Relaxed structures: Ca2Al3Ga5

The Al and Ga atoms of Ca2Al3Ga5 were arranged in different patterns on the sites that they share. All patterns used one cell of 10 atoms with 8 of these sites, and the atoms and the lattice relaxed.

Ca2Al3Ga5 (C222), relaxed in r2SCAN (our DFT code):
{"group": "C222", "cell": {"a": 6.032, "b": 10.884, "c": 6.023}, "sites": [["Al", "2b", 0, 0.5, 0], ["Al", "2c", 0, 0.5, 0.5], ["Al", "2d", 0, 0, 0.5], ["Ca", "4k", 0.25, 0.25, 0.7515], ["Ga", "2a", 0, 0, 0], ["Ga", "8l", 0.2473, 0.363, 0.2517]]}

Ca2Al3Ga5 (C222), relaxed in optPBE-vdW (VASP):
{"group": "C222", "cell": {"a": 6.122, "b": 11.006, "c": 6.085}, "sites": [["Al", "2b", 0, 0.5, 0], ["Al", "2c", 0, 0.5, 0.5], ["Al", "2d", 0, 0, 0.5], ["Ca", "4k", 0.25, 0.25, 0.7522], ["Ga", "2a", 0, 0, 0], ["Ga", "8l", 0.2463, 0.3631, 0.2528]]}

Ca2Al3Ga5 (C222), relaxed in r2SCAN+SOC (our DFT code):
{"group": "C222", "cell": {"a": 6.034, "b": 10.884, "c": 6.02}, "sites": [["Al", "2b", 0, 0.5, 0], ["Al", "2c", 0, 0.5, 0.5], ["Al", "2d", 0, 0, 0.5], ["Ca", "4k", 0.25, 0.25, 0.7515], ["Ga", "2a", 0, 0, 0], ["Ga", "8l", 0.2472, 0.363, 0.2517]]}

Ca2Al3Ga5 (Amm2), relaxed in PBEsol (our DFT code):
{"group": "Amm2", "cell": {"a": 6.14, "b": 6.136, "c": 10.7}, "sites": [["Al", "2a", 0, 0, 0.379], ["Al", "2a", 0, 0, 0.6158], ["Al", "2b", 0.5, 0, 0.1196], ["Ca", "2a", 0, 0, 0.9973], ["Ca", "2b", 0.5, 0, 0.4963], ["Ga", "2b", 0.5, 0, 0.8892], ["Ga", "8f", 0.2537, 0.244, 0.7507]]}

Ca2Al3Ga5 (Amm2), relaxed in optPBE-vdW (VASP):
{"group": "Amm2", "cell": {"a": 6.264, "b": 6.256, "c": 10.806}, "sites": [["Al", "2a", 0, 0, 0.3804], ["Al", "2a", 0, 0, 0.6163], ["Al", "2b", 0.5, 0, 0.1198], ["Ca", "2a", 0, 0, 0.9967], ["Ca", "2b", 0.5, 0, 0.4968], ["Ga", "2b", 0.5, 0, 0.889], ["Ga", "8f", 0.2521, 0.2461, 0.7502]]}

Ca2Al3Ga5 (Amm2), relaxed in r2SCAN+SOC (our DFT code):
{"group": "Amm2", "cell": {"a": 6.166, "b": 6.175, "c": 10.731}, "sites": [["Al", "2a", 0, 0, 0.3835], ["Al", "2a", 0, 0, 0.6208], ["Al", "2b", 0.5, 0, 0.8801], ["Ca", "2a", 0, 0, 0.0031], ["Ca", "2b", 0.5, 0, 0.5039], ["Ga", "2b", 0.5, 0, 0.1111], ["Ga", "8f", 0.2536, 0.2444, 0.2494]]}

Ca2Al3Ga5 (Pm), relaxed in PBEsol (our DFT code):
{"group": "Pm", "cell": {"a": 6.044, "b": 6.041, "c": 6.153, "beta": 118.29}, "sites": [["Al", "1b", 0.8965, 0.5, 0.7687], ["Al", "2c", 0.4943, 0.2614, 0.4959], ["Ca", "1a", 0.0029, 0, 0.0039], ["Ca", "1b", 0.5047, 0.5, 0.0044], ["Ga", "1a", 0.4089, 0, 0.7763], ["Ga", "1a", 0.5959, 0, 0.226], ["Ga", "1b", 0.0988, 0.5, 0.2264], ["Ga", "2c", 0.0018, 0.2342, 0.5012]]}

Ca2Al3Ga5 (Pm), relaxed in optPBE-vdW (VASP):
{"group": "Pm", "cell": {"a": 6.164, "b": 6.153, "c": 6.214, "beta": 118.09}, "sites": [["Al", "1b", 0.898, 0.5, 0.7653], ["Al", "2c", 0.4935, 0.2688, 0.4953], ["Ca", "1a", 0.0041, 0, 0.0048], ["Ca", "1b", 0.5046, 0.5, 0.0043], ["Ga", "1a", 0.4188, 0, 0.7754], ["Ga", "1a", 0.5882, 0, 0.228], ["Ga", "1b", 0.0932, 0.5, 0.225], ["Ga", "2c", 0.003, 0.2297, 0.5033]]}

Ca2Al3Ga5 (Pm), relaxed in r2SCAN+SOC (our DFT code):
{"group": "Pm", "cell": {"a": 6.075, "b": 6.081, "c": 6.15, "beta": 118.09}, "sites": [["Al", "1b", 0.1017, 0.5, 0.2334], ["Al", "2c", 0.5059, 0.2649, 0.5047], ["Ca", "1a", 0.9964, 0, 0.9957], ["Ca", "1b", 0.495, 0.5, 0.9953], ["Ga", "1a", 0.4077, 0, 0.7732], ["Ga", "1a", 0.5871, 0, 0.225], ["Ga", "1b", 0.9045, 0.5, 0.7723], ["Ga", "2c", 0.9979, 0.2305, 0.4979]]}

Ca2Al3Ga5 (P2), relaxed in PBEsol (our DFT code):
{"group": "P2", "cell": {"a": 6.094, "b": 6.092, "c": 6.107, "beta": 118.06}, "sites": [["Al", "1d", 0.5, 0.265, 0.5], ["Al", "2e", 0.0952, 0.5022, 0.2357], ["Ca", "1a", 0, 0.0027, 0], ["Ca", "1c", 0.5, 0.5004, 0], ["Ga", "1b", 0, 0.2244, 0.5], ["Ga", "1b", 0, 0.7775, 0.5], ["Ga", "1d", 0.5, 0.7287, 0.5], ["Ga", "2e", 0.4113, 0.9984, 0.7733]]}

Ca2Al3Ga5 (P2), relaxed in optPBE-vdW (VASP):
{"group": "P2", "cell": {"a": 6.191, "b": 6.191, "c": 6.227, "beta": 118.19}, "sites": [["Al", "1d", 0.5, 0.7318, 0.5], ["Al", "2e", 0.2347, 0.499, 0.0954], ["Ca", "1a", 0, 0.9979, 0], ["Ca", "1b", 0, 0.498, 0.5], ["Ga", "1c", 0.5, 0.2249, 0], ["Ga", "1c", 0.5, 0.7742, 0], ["Ga", "1d", 0.5, 0.2746, 0.5], ["Ga", "2e", 0.2279, 0.0002, 0.5866]]}

Ca2Al3Ga5 (P2), relaxed in r2SCAN+SOC (our DFT code):
{"group": "P2", "cell": {"a": 6.119, "b": 6.121, "c": 6.134, "beta": 118.04}, "sites": [["Al", "1d", 0.5, 0.7339, 0.5], ["Al", "2e", 0.2368, 0.4979, 0.0952], ["Ca", "1a", 0, 0.9976, 0], ["Ca", "1b", 0, 0.4989, 0.5], ["Ga", "1c", 0.5, 0.2218, 0], ["Ga", "1c", 0.5, 0.7766, 0], ["Ga", "1d", 0.5, 0.2727, 0.5], ["Ga", "2e", 0.2276, 0.0014, 0.5881]]}
